Relaxed structures: GeS

In GeS, every S atom was replaced by Se or Te. Each began in the structure of GeS, and the atoms and the lattice relaxed within its symmetry.

GeSe (Pnma), relaxed in LDA (GPAW) (doubtful: it relaxed to a cell whose proportions differ from the given one's by over 8%):
{"group": "Pnma", "cell": {"a": 10.652, "b": 3.827, "c": 4.198}, "sites": [["Ge", "4c", 0.1189, 0.75, 0.6043], ["Se", "4c", 0.1442, 0.25, 0.0068]]}

GeTe (Pnma), relaxed in r2SCAN+rVV10 (our DFT code):
{"group": "Pnma", "cell": {"a": 12.03, "b": 4.181, "c": 4.288}, "sites": [["Ge", "4c", 0.1376, 0.75, 0.8003], ["Te", "4c", 0.1268, 0.25, 0.2458]]}

GeSe (Pnma), held on the lattice of GeS, relaxed in r2SCAN+rVV10 (our DFT code):
{"group": "Pnma", "cell": {"a": 10.604, "b": 3.608, "c": 4.425}, "sites": [["Ge", "4c", 0.1165, 0.75, 0.6109], ["Se", "4c", 0.147, 0.25, 0.9967]]}

GeSe (Pnma), held on the lattice of GeS, relaxed in rVV10 (our DFT code):
{"group": "Pnma", "cell": {"a": 10.808, "b": 3.727, "c": 4.414}, "sites": [["Ge", "4c", 0.1168, 0.75, 0.6146], ["Se", "4c", 0.1453, 0.25, 0.0094]]}

GeSe (Pnma), held on the lattice of GeS, relaxed in LDA (GPAW) (doubtful: it relaxed to a cell whose proportions differ from the given one's by over 8%):
{"group": "Pnma", "cell": {"a": 10.199, "b": 3.645, "c": 4.079}, "sites": [["Ge", "4c", 0.1097, 0.75, 0.593], ["Se", "4c", 0.1434, 0.25, 0.0107]]}
